Orthorhombic Ga4NAs2Sb from first principles

This crystal was built from Ga4PAs2Sb (Pmm2; itself made from In2PAs by substitution) by replacing P by N.

Method
Structure relaxed by PBEsol in a DFT program. Relaxed separately: the machine-learned potential PET-OMat-S.

Computing times, on virtual CPUs of a shared Intel Xeon (Granite Rapids) server
Method | k-points | One run
PBEsol | 9×4×6 | 2.2 min on 2 CPUs
PET-OMat-S | n/a | under 1 s on 1 CPU
One run is the wall time to compute the 8-atom cell from scratch, at fixed geometry with those k-points, plus any analysis of its bands, orbitals and charges, which differs between methods.

The density of states is a broadened average over interpolated bands, and can be 20% or more from the value at the Fermi level itself.

Structure
The crystal is orthorhombic (Pmm2). Its primitive cell in extended XYZ format, in Å:
8
Lattice="3.854 0 0 0 7.8733 0 0 0 5.3923" pbc="T T T"
N 0 3.937 2.649
Ga 0 2.372 1.457
Ga 1.927 0 4.377
Ga 0 5.502 1.457
Ga 1.927 3.937 3.614
As 1.927 2.195 5.369
As 1.927 5.679 5.369
Sb 0 0 2.668

Stability
At 0 K, PBEsol finds no imaginary vibration at the zone centre, though PET-OMat-S finds it unstable, with imaginary vibration in a supercell of 32 atoms (down to 52i cm⁻¹).

Properties
Property | PBEsol | PET-OMat-S
Formation energy (eV/atom) | −0.152 | −0.148
Volume per atom (Å³) | 20.45 | 21.43
Bulk modulus (GPa) | n/a | 63
Density of states at E_F (states/eV per atom) | 0.08 | n/a
Highest phonon at Γ (cm⁻¹) | 541 | 515

It has no band gap in PBEsol.